Tetragonal KYMo2O6 from first principles

KYMo2O6 was modelled from KYTi2O6 (P4/mmm; itself made from SrTiO3 by substitution) by replacing Ti by Mo.

VASP relaxed the cell in PBEsol, with PBE PAW potentials (O, K_sv, Y_sv, Mo_sv), a 520 eV cutoff, Gaussian smearing of 0.1 eV. A copy was also relaxed with the machine-learned potential MACE-MPA-0.

Computing times, on virtual CPUs of a shared server
Method | k-points | One run
PBEsol (VASP) | 8×8×4 | 4.1 min on 1 CPU
r2SCAN (VASP) | 8×8×4 | 4.6 min on 2 CPUs
MACE-MPA-0 | n/a | under 1 s on 1 CPU
One run is the wall time to compute the 10-atom cell from scratch, at fixed geometry with those k-points, plus any analysis of its bands, orbitals and charges, which differs between methods.

A machine-learned potential finds that this structure, once disturbed, distorts and gains at least 80 meV per atom. The density of states is a broadened average over interpolated bands, and can be 20% or more from the value at the Fermi level itself.

The crystal is tetragonal (P4/mmm). Its primitive cell in POSCAR format:
KYMo2O6
1.0
3.9332 0 0
0 3.9332 0
0 0 7.7716
O K Mo Y
6 1 2 1
Direct
0 0.5 0.2258
0.5 0 0.2258
0.5 0.5 0
0 0.5 0.7742
0.5 0 0.7742
0.5 0.5 0.5
0 0 0.5
0.5 0.5 0.2526
0.5 0.5 0.7474
0 0 0

At 0 K, MACE-MPA-0 finds it unstable, with imaginary vibration at the zone centre (down to 136i cm⁻¹).

Property | PBEsol | MACE-MPA-0
Formation energy (eV/atom) | −2.326 | n/a
Volume per atom (Å³) | 12.02 | 13.20
Bulk modulus (GPa) | n/a | 154
Density of states at E_F (states/eV per atom) | 0.36 | n/a

It has no band gap in PBEsol, and the states at the Fermi level are mainly Mo d.